LaCN (C2/m)

LaCN was built from ThCN (C2/m) by replacing Th by La.

Our DFT code relaxed the cell in r2SCAN, with our DFT code's soft PAW datasets, plane waves to 500 eV, Gaussian smearing of 0.1 eV. That geometry also served for the hybrid HSEsol (our DFT code) and LDA (VASP). A copy was also relaxed with the machine-learned potential MACE-MPA-0.

Computing times, on virtual CPUs of a shared Intel Xeon (Granite Rapids) server
Method | k-points | One run
r2SCAN (our DFT code) | 11×11×5 | 3.7 min on 1 CPU
r2SCAN (VASP) | 11×11×5 | not given
LDA (VASP) | 11×11×5 | not given
r2SCAN+SOC (our DFT code) | 11×11×5 | 4.5 min on 2 CPUs
HSEsol (our DFT code) | 6×6×3 | 2.8 min on 2 CPUs
MACE-MPA-0 | n/a | under 1 s on 1 CPU
One run is the wall time to compute the 6-atom cell from scratch, at fixed geometry with those k-points, plus any analysis of its bands, orbitals and charges, which differs between methods.

A machine-learned potential finds that this structure, once disturbed, distorts and gains at least 71 meV per atom. The formation energy's elemental references include diamond-cubic C.

The crystal is monoclinic (C2/m). Its primitive cell in extended XYZ format, in Å:
6
Lattice="-0.0724 -2.0411 3.4494 -0.0724 2.0411 3.4494 -7.335 0 0.6398" pbc="T T T"
C -3.245 0 4.155
C -4.235 0 3.384
N -6.766 0 1.127
N -0.714 0 6.412
La -5.874 0 5.754
La -1.605 0 1.785

At 0 K, PBEsol in our DFT code finds it unstable, with imaginary vibration at the zone centre (down to 438i cm⁻¹).

Band gap (eV): r2SCAN gives 0.26, HSEsol gives 0.89, LDA gives 0.05
Formation energy (eV/atom): r2SCAN gives −0.656, MACE-MPA-0 gives −0.585
Volume per atom (Å³): r2SCAN gives 17.18, MACE-MPA-0 gives 16.77